PbGeBr2I2 (R-3m)

PbGeBr2I2 was built from PbGeCl2I2 (R-3m; itself made from PbI2 by substitution) by replacing Cl by Br.

Quantum ESPRESSO relaxed the cell in rev-vdW-DF2, with GBRV 1.5 ultrasoft PBE pseudopotentials, cutoffs of 45 Ry for the orbitals and 360 Ry for the density, and Gaussian smearing of 0.02 eV. That geometry also served for LAK (VASP) and optB88-vdW (VASP).

Computing times, on virtual CPUs of a shared server
Method | k-points | One run
rev-vdW-DF2 (Quantum ESPRESSO) | 7×7×7 | 2.7 min on 6 CPUs
optB88-vdW (VASP) | 7×7×7 | not given
LAK (VASP) | 7×7×7 | not given
One run is the wall time to compute the 6-atom cell from scratch, at fixed geometry with those k-points, plus any analysis of its bands, orbitals and charges, which differs between methods.

A machine-learned potential finds that this structure, once disturbed, distorts and gains at least 10 meV per atom. Spin-orbit coupling is left out of the properties listed below, though the crystal holds I and Pb. The formation energy's elemental references include the Br2 molecule and the I2 molecule.

The crystal is trigonal (R-3m). Its primitive cell in extended XYZ format, in Å:
6
Lattice="2.1411 3.7085 0 -2.1411 3.7085 0 0 -2.4724 13.4452" pbc="T T T"
Br 0 4.945 1.489
Br 0 0 11.956
Ge 0 0 0
I 0 4.945 8.773
I 0 0 4.673
Pb 0 2.472 6.723

Ge has 6 Br at 2.89 Å; Pb has 6 I at 3.21 Å.

Property | Method and value
Band gap (eV) | rev-vdW-DF2 gives 1.32, LAK gives 1.74, optB88-vdW gives 1.34
Formation energy (eV/atom) | rev-vdW-DF2 gives −0.836
Volume per atom (Å³) | rev-vdW-DF2 gives 35.59
Harmonic-mean electron mass (m_e) | optB88-vdW gives 0.446
Harmonic-mean hole mass (m_e) | optB88-vdW gives 1.30

In rev-vdW-DF2 the gap is indirect; the valence edge is mainly I p; the conduction edge is mainly Ge p. Local-orbital LDA in the program SIESTA disagrees on the harmonic-mean hole mass, giving 0.66 m_e.